Relaxed structures: NbWMo2S8

Hydrostatic pressure was applied to NbWMo2S8. The atoms and the lattice relaxed at each pressure.

NbWMo2S8 (P-6m2), at 0.5 GPa, relaxed in PBE+D3(BJ) (GPAW):
{"group": "P-6m2", "cell": {"a": 3.181, "c": 23.848}, "sites": [["Mo", "2i", "2/3", "1/3", 0.2498], ["Nb", "1a", 0, 0, 0], ["S", "2g", 0, 0, 0.1846], ["S", "2g", 0, 0, 0.3148], ["S", "2i", "2/3", "1/3", 0.0673], ["S", "2i", "2/3", "1/3", 0.4344], ["W", "1b", 0, 0, 0.5]]}

NbWMo2S8 (P-6m2), at 1 GPa, relaxed in PBE+D3(BJ) (GPAW):
{"group": "P-6m2", "cell": {"a": 3.177, "c": 23.716}, "sites": [["Mo", "2i", "2/3", "1/3", 0.2498], ["Nb", "1a", 0, 0, 0], ["S", "2g", 0, 0, 0.1843], ["S", "2g", 0, 0, 0.3152], ["S", "2i", "2/3", "1/3", 0.0677], ["S", "2i", "2/3", "1/3", 0.4341], ["W", "1b", 0, 0, 0.5]]}

NbWMo2S8 (P-6m2), at 1.5 GPa, relaxed in PBE+D3(BJ) (GPAW):
{"group": "P-6m2", "cell": {"a": 3.172, "c": 23.595}, "sites": [["Mo", "2i", "2/3", "1/3", 0.2498], ["Nb", "1a", 0, 0, 0], ["S", "2g", 0, 0, 0.1839], ["S", "2g", 0, 0, 0.3156], ["S", "2i", "2/3", "1/3", 0.068], ["S", "2i", "2/3", "1/3", 0.4337], ["W", "1b", 0, 0, 0.5]]}
